Relaxed structures: InTe

Hydrostatic pressure was applied to InTe. The atoms and the lattice relaxed at each pressure.

InTe (Pm-3m), unstable to distortion according to a learned potential, relaxed in r2SCAN (VASP):
{"group": "Pm-3m", "cell": {"a": 3.862}, "sites": [["In", "1a", 0, 0, 0], ["Te", "1b", 0.5, 0.5, 0.5]]}

InTe (Pm-3m), unstable to distortion according to a learned potential, relaxed in LDA (VASP):
{"group": "Pm-3m", "cell": {"a": 3.763}, "sites": [["In", "1a", 0, 0, 0], ["Te", "1b", 0.5, 0.5, 0.5]]}

InTe (Pm-3m), unstable to distortion according to a learned potential, relaxed in mBEEF (VASP):
{"group": "Pm-3m", "cell": {"a": 3.832}, "sites": [["In", "1a", 0, 0, 0], ["Te", "1b", 0.5, 0.5, 0.5]]}

InTe (Pm-3m), unstable to distortion according to a learned potential, relaxed in SCAN (VASP):
{"group": "Pm-3m", "cell": {"a": 3.836}, "sites": [["In", "1a", 0, 0, 0], ["Te", "1b", 0.5, 0.5, 0.5]]}

InTe (Pm-3m), unstable to distortion according to a learned potential, relaxed in HSE06 (VASP):
{"group": "Pm-3m", "cell": {"a": 3.831}, "sites": [["In", "1a", 0, 0, 0], ["Te", "1b", 0.5, 0.5, 0.5]]}

InTe (Pm-3m), at 1.5 GPa, relaxed in r2SCAN (VASP):
{"group": "Pm-3m", "cell": {"a": 3.82}, "sites": [["In", "1a", 0, 0, 0], ["Te", "1b", 0.5, 0.5, 0.5]]}

InTe (Pm-3m), at 1.5 GPa, relaxed in PBEsol (Quantum ESPRESSO):
{"group": "Pm-3m", "cell": {"a": 3.75}, "sites": [["In", "1a", 0, 0, 0], ["Te", "1b", 0.5, 0.5, 0.5]]}

InTe (Pm-3m), at 1.5 GPa, relaxed in LDA (VASP):
{"group": "Pm-3m", "cell": {"a": 3.729}, "sites": [["In", "1a", 0, 0, 0], ["Te", "1b", 0.5, 0.5, 0.5]]}

InTe (Pm-3m), at 1.5 GPa, relaxed in HSE06 (VASP):
{"group": "Pm-3m", "cell": {"a": 3.79}, "sites": [["In", "1a", 0, 0, 0], ["Te", "1b", 0.5, 0.5, 0.5]]}

InTe (Pm-3m), at 3 GPa, relaxed in r2SCAN (VASP):
{"group": "Pm-3m", "cell": {"a": 3.784}, "sites": [["In", "1a", 0, 0, 0], ["Te", "1b", 0.5, 0.5, 0.5]]}

InTe (Pm-3m), at 3 GPa, relaxed in PBEsol (Quantum ESPRESSO):
{"group": "Pm-3m", "cell": {"a": 3.718}, "sites": [["In", "1a", 0, 0, 0], ["Te", "1b", 0.5, 0.5, 0.5]]}

InTe (Pm-3m), at 3 GPa, relaxed in LDA (VASP):
{"group": "Pm-3m", "cell": {"a": 3.699}, "sites": [["In", "1a", 0, 0, 0], ["Te", "1b", 0.5, 0.5, 0.5]]}

InTe (Pm-3m), at 3 GPa, relaxed in SCAN (VASP):
{"group": "Pm-3m", "cell": {"a": 3.749}, "sites": [["In", "1a", 0, 0, 0], ["Te", "1b", 0.5, 0.5, 0.5]]}

InTe (Pm-3m), at 3 GPa, relaxed in HSE06 (VASP):
{"group": "Pm-3m", "cell": {"a": 3.756}, "sites": [["In", "1a", 0, 0, 0], ["Te", "1b", 0.5, 0.5, 0.5]]}

InTe (Pm-3m), at 6 GPa, relaxed in r2SCAN (VASP):
{"group": "Pm-3m", "cell": {"a": 3.722}, "sites": [["In", "1a", 0, 0, 0], ["Te", "1b", 0.5, 0.5, 0.5]]}

InTe (Pm-3m), at 6 GPa, relaxed in PBEsol (Quantum ESPRESSO):
{"group": "Pm-3m", "cell": {"a": 3.664}, "sites": [["In", "1a", 0, 0, 0], ["Te", "1b", 0.5, 0.5, 0.5]]}

InTe (Pm-3m), at 6 GPa, relaxed in LDA (VASP):
{"group": "Pm-3m", "cell": {"a": 3.647}, "sites": [["In", "1a", 0, 0, 0], ["Te", "1b", 0.5, 0.5, 0.5]]}

InTe (Pm-3m), at 6 GPa, relaxed in SCAN (VASP):
{"group": "Pm-3m", "cell": {"a": 3.693}, "sites": [["In", "1a", 0, 0, 0], ["Te", "1b", 0.5, 0.5, 0.5]]}

InTe (Pm-3m), at 6 GPa, relaxed in HSE06 (VASP):
{"group": "Pm-3m", "cell": {"a": 3.688}, "sites": [["In", "1a", 0, 0, 0], ["Te", "1b", 0.5, 0.5, 0.5]]}
